Relaxed structures: FeCoNi2

In FeCoNi2, every Ni atom was replaced by Pd or Pt. Each began in the structure of FeCoNi2, and the atoms and the lattice relaxed within its symmetry.

FeCoPt2 (I-4m2), spin-polarized, relaxed in PBE (VASP):
{"group": "I-4m2", "cell": {"a": 3.796, "c": 7.632}, "sites": [["Co", "2b", 0, 0, 0.5], ["Fe", "2d", 0, 0.5, 0.75], ["Pt", "2a", 0, 0, 0], ["Pt", "2c", 0, 0.5, 0.25]]}

FeCoPt2 (I-4m2), held on the lattice of FeCoNi2, spin-polarized, relaxed in PBE (VASP):
{"group": "I-4m2", "cell": {"a": 3.571, "c": 6.951}, "sites": [["Co", "2b", 0, 0, 0.5], ["Fe", "2d", 0, 0.5, 0.75], ["Pt", "2a", 0, 0, 0], ["Pt", "2c", 0, 0.5, 0.25]]}
